Crystal record: Co4Cu3Al7 (P3m1)

The starting structure is that of Al (P6_3/mmc), with 2/7 of the Al replaced by Co and 3/14 of the Al replaced by Cu in one ordered arrangement.

How was it computed?
The geometry is from PBE (420 eV cutoff) under symmetry constraints. Single-point runs followed with r2SCAN. Values from the machine-learned potential MACE-MPA-0 follow a separate relaxation.

Computing times, on virtual CPUs of a shared Intel Xeon (Granite Rapids) server
Method | k-points | One run
PBE | 14×14×1 | 98 s on 4 CPUs
r2SCAN | 14×14×1 | 4.7 min on 2 CPUs
MACE-MPA-0 | n/a | under 1 s on 1 CPU
One run is the wall time to compute the 14-atom cell from scratch, at fixed geometry with those k-points, plus any analysis of its bands, orbitals and charges, which differs between methods.

The density of states is a broadened average over interpolated bands, and can be 20% or more from the value at the Fermi level itself. The spins were started parallel, and another order may lie lower. The k-mesh alone can make changes of about 3% in the density of states, so its trend here is hardly resolved.

What does the calculation predict?
Property | PBE | MACE-MPA-0 | r2SCAN
Formation energy (eV/atom) | −0.089 | −0.105 | n/a
Spin moment per atom (μB) | 0.23 | n/a | 0.31
Volume per atom (Å³) | 13.20 | 13.01 | n/a
Bulk modulus (GPa) | n/a | 128 | n/a
Density of states within 0.4 eV of E_F (states/eV per atom) | 0.63 | n/a | 0.43

It has no band gap in PBE, and the states at the Fermi level are mainly Co d. The force field EAM disagrees on the bulk modulus, giving 81 GPa.

What is known of its stability?
At 0 K, MACE-MPA-0 finds it unstable, with imaginary vibration in a supercell of 56 atoms (down to 63i cm⁻¹).

Where are the atoms?
The crystal is trigonal (P3m1). Its primitive cell in POSCAR format:
Co4Cu3Al7
1.0
1.3745 2.3808 0
1.3745 -2.3808 0
0 0 -28.2462
Al Co Cu
7 4 3
Direct
0 0 0.1121
0.6667 0.3333 0.029
0 0 0.391
0 0 0.6829
0.6667 0.3333 0.599
0 0 0.8143
0.6667 0.3333 0.8979
0.6667 0.3333 0.325
0 0 0.5339
0.6667 0.3333 0.7486
0 0 0.9636
0 0 0.2554
0.6667 0.3333 0.1838
0.6667 0.3333 0.4634